Relaxed structures: Cu3TaS4

In Cu3TaS4, one Cu atom in 12 was replaced by Mg, Co or Cd. All runs used one cell of 32 atoms, in which the atoms and the lattice relaxed.

Cu3TaS4 (P-43m), relaxed in MS2 (GPAW):
{"group": "P-43m", "cell": {"a": 5.474}, "sites": [["Cu", "3d", 0, 0, 0.5], ["S", "4e", 0.2443, 0.2443, 0.7557], ["Ta", "1a", 0, 0, 0]]}

Cu3TaS4 (P-43m), relaxed in LDA (SIESTA):
{"group": "P-43m", "cell": {"a": 5.376}, "sites": [["Cu", "3d", 0, 0, 0.5], ["S", "4e", 0.2469, 0.2469, 0.7531], ["Ta", "1a", 0, 0, 0]]}

Mg substituting for Cu in Cu3TaS4 (P-43m), 1 in 12, spin-polarized, relaxed in PBEsol (Quantum ESPRESSO):
{"group": "I-42m", "cell": {"a": 10.813, "c": 11.139}, "sites": [["Cu", "2a", 0, 0, 0], ["Cu", "4c", 0, 0.5, 0], ["Cu", "16j", 0.0036, 0.2505, 0.756], ["Mg", "2b", 0, 0, 0.5], ["S", "8i", 0.1239, 0.1239, 0.3591], ["S", "8i", 0.1252, 0.1252, 0.8786], ["S", "16j", 0.1214, 0.377, 0.6281], ["Ta", "4d", 0, 0.5, 0.25], ["Ta", "4e", 0, 0, 0.2367]]}

Co substituting for Cu in Cu3TaS4 (P-43m), 1 in 12, spin-polarized, relaxed in PBEsol (Quantum ESPRESSO):
{"group": "I-42m", "cell": {"a": 10.818, "c": 10.818}, "sites": [["Co", "2b", 0, 0, 0.5], ["Cu", "2a", 0, 0, 0], ["Cu", "4c", 0, 0.5, 0], ["Cu", "16j", 0.0004, 0.2496, 0.7483], ["S", "8i", 0.1198, 0.1198, 0.3791], ["S", "8i", 0.1234, 0.1234, 0.873], ["S", "16j", 0.1226, 0.376, 0.1274], ["Ta", "4d", 0, 0.5, 0.25], ["Ta", "4e", 0, 0, 0.2495]]}

Cd substituting for Cu in Cu3TaS4 (P-43m), 1 in 12, relaxed in PBEsol (Quantum ESPRESSO):
{"group": "I-42m", "cell": {"a": 10.868, "c": 11.044}, "sites": [["Cd", "2b", 0, 0, 0.5], ["Cu", "2a", 0, 0, 0], ["Cu", "4c", 0, 0.5, 0], ["Cu", "16j", 0.0033, 0.2515, 0.758], ["S", "8i", 0.1245, 0.1245, 0.8768], ["S", "8i", 0.1295, 0.1295, 0.3523], ["S", "16j", 0.1203, 0.3767, 0.6277], ["Ta", "4d", 0, 0.5, 0.25], ["Ta", "4e", 0, 0, 0.2405]]}

Cd substituting for Cu in Cu3TaS4 (P-43m), 1 in 12, relaxed in MS2 (GPAW):
{"group": "I-42m", "cell": {"a": 10.995, "c": 11.137}, "sites": [["Cd", "2b", 0, 0, 0.5], ["Cu", "2a", 0, 0, 0], ["Cu", "4c", 0, 0.5, 0], ["Cu", "16j", 0.0034, 0.2516, 0.7573], ["S", "8i", 0.1241, 0.1241, 0.8757], ["S", "8i", 0.1284, 0.1284, 0.3531], ["S", "16j", 0.1198, 0.3778, 0.6285], ["Ta", "4d", 0, 0.5, 0.25], ["Ta", "4e", 0, 0, 0.2403]]}

Cd substituting for Cu in Cu3TaS4 (P-43m), 1 in 12, relaxed in LDA (SIESTA):
{"group": "I-42m", "cell": {"a": 10.778, "c": 10.944}, "sites": [["Cd", "2b", 0, 0, 0.5], ["Cu", "2a", 0, 0, 0], ["Cu", "4c", 0, 0.5, 0], ["Cu", "16j", 0.0043, 0.2514, 0.7572], ["S", "8i", 0.1254, 0.1254, 0.8777], ["S", "8i", 0.1299, 0.1299, 0.3543], ["S", "16j", 0.1215, 0.3765, 0.6271], ["Ta", "4d", 0, 0.5, 0.25], ["Ta", "4e", 0, 0, 0.2401]]}
